Cubic NbWCrMn from first principles

The starting structure is a calculated one from the Alexandria database (agm001391121).

Method
Structure relaxed by r2SCAN in our DFT code. Also run on that structure: PBEsol+SOC (VASP). Relaxed separately: the hybrid HSE06 (our DFT code) and PBEsol (our DFT code).

Computing times, on virtual CPUs of a shared AMD EPYC server
Method | k-points | One run
r2SCAN (our DFT code) | 11×11×11 | 28 s on 1 CPU
r2SCAN (GPAW) | 11×11×11 | not given
PBEsol (our DFT code) | 11×11×11 | 21 s on 1 CPU
PBEsol+SOC (VASP) | 11×11×11 | not given
LAK (VASP) | 11×11×11 | not given
HISS (our DFT code) | 9×9×9 | 66 s on 4 CPUs
HSE06 (our DFT code) | 9×9×9 | 34 s on 4 CPUs
RPA@r2SCAN (VASP) | n/a | not given
One run is the wall time to compute the 4-atom cell from scratch, at fixed geometry with those k-points, plus any analysis of its bands, orbitals and charges, which differs between methods. The RPA's time for a cell covers about twenty starts of its program, on the primitive cell and several k-meshes, which count as one run.

The properties listed below are for a state with no moment on Cr or Mn. The formation energy's elemental references include antiferromagnetic fcc Mn. The Fermi velocity is from interpolated bands, which at times puts it 10 to 20% too low. HSE06 tends to make a metal's bands too wide and its moments too large, so a GGA is often nearer to measurement. The density of states is a broadened average over interpolated bands, and can be 20% or more from the value at the Fermi level itself.

Structure
The crystal is cubic (F-43m). Its primitive cell in extended XYZ format, in Å:
4
Lattice="0 3.0282 3.0282 3.0282 0 3.0282 3.0282 3.0282 0" pbc="T T T"
Cr 4.542 4.542 4.542
Mn 1.514 1.514 1.514
Nb 0 0 0
W 3.028 3.028 3.028

Stability
At 0 K, r2SCAN finds no imaginary vibration at the zone centre. In r2SCAN it is unstable against its elements. The RPA's numerical error is about 5 meV per atom in a crystal with a clear gap and 15 in one without, or at times three times that, so it doesn't resolve smaller differences. Its formation energies count from magnetic elements whose own energies can be 0.1 to 0.2 eV per atom off. In RPA@r2SCAN (VASP), at the r2SCAN geometry, this crystal's formation energy from the elements is −0.011 eV/atom.

Properties
Property | r2SCAN | HSE06 | PBEsol | PBEsol+SOC
Formation energy (eV/atom) | 0.105 | 0.543 | −0.036 | n/a
Volume per atom (Å³) | 13.88 | 13.77 | 13.62 | n/a
Bulk modulus (GPa) | n/a | 271 | 271 | n/a
Density of states at E_F (states/eV per atom) | 0.35 | 0.27 | 0.46 | 0.48
Shear modulus (GPa) | n/a | 141 | 116 | n/a
Debye temperature from elasticity (K) | n/a | 483 | 440 | n/a
Highest phonon at Γ (cm⁻¹) | 300 | 323 | 289 | n/a
Mean Fermi velocity (10⁵ m/s) | 4.0 | 5.0 | 3.3 | n/a

It has no band gap in r2SCAN. It has none in HISS or HSE06 either.